La3YLu2Se3S3 (Cm)

This crystal was built from LaYSeS (R3m) by replacing 66.7% of the Y by Lu in an ordered pattern.

Method
We optimised the atoms and lattice with plane-wave r2SCAN, keeping the symmetry. For comparison we relaxed it with the hybrid HSE06 and PBEsol.

Computing times, on virtual CPUs of a shared AMD EPYC server
Method | k-points | One run
r2SCAN | 5×5×5 | 2.8 min on 1 CPU
PBEsol | 5×5×5 | 1.8 min on 1 CPU
r2SCAN+SOC | 5×5×5 | 1.8 min on 6 CPUs
HSE06 | 5×5×5 | 1.8 min on 8 CPUs
HSE12s | 5×5×5 | 91 s on 8 CPUs
One run is the wall time to compute the 12-atom cell from scratch, at fixed geometry with those k-points, plus any analysis of its bands, orbitals and charges, which differs between methods.

The formation energy's elemental references include the S8 molecule. HSE06 tends to make a metal's bands too wide and its moments too large, so a GGA is often nearer to measurement. The density of states is a broadened average over interpolated bands, and can be 20% or more from the value at the Fermi level itself.

Properties
Property | Method and value
Formation energy (eV/atom) | r2SCAN gives −2.208, HSE06 gives −2.140, PBEsol gives −2.023
Volume per atom (Å³) | r2SCAN gives 24.05, HSE06 gives 23.89, PBEsol gives 23.09
Bulk modulus (GPa) | PBEsol gives 88
Density of states within 0.4 eV of E_F (states/eV per atom) | r2SCAN gives 0.43, HSE06 gives 0.34, PBEsol gives 0.46
Shear modulus (GPa) | PBEsol gives 43
Debye temperature from elasticity (K) | PBEsol gives 287

It has no band gap in r2SCAN. It has none in HSE06 or HSE12s either.

Stability
At 0 K, r2SCAN finds no imaginary vibration at the zone centre.

Structure
The crystal is monoclinic (Cm). Its primitive cell in extended XYZ format, in Å:
12
Lattice="-6.0301 3.4797 0.0004 6.0316 3.4824 -0.0009 -2.0098 -1.1604 -6.8728" pbc="T T T"
S 3.983 2.344 -1.773
S 0.001 2.277 -1.773
S -3.982 2.342 -1.782
Se -2.041 3.462 -4.821
Se 0 0.039 -4.841
Se 2.044 3.462 -4.841
Lu -2.011 1.159 -3.137
Lu 2.009 1.161 -3.137
Y 0.004 4.643 -3.138
La 0.011 6.935 -0.004
La 1.992 3.504 -0.004
La -2 3.486 -0.004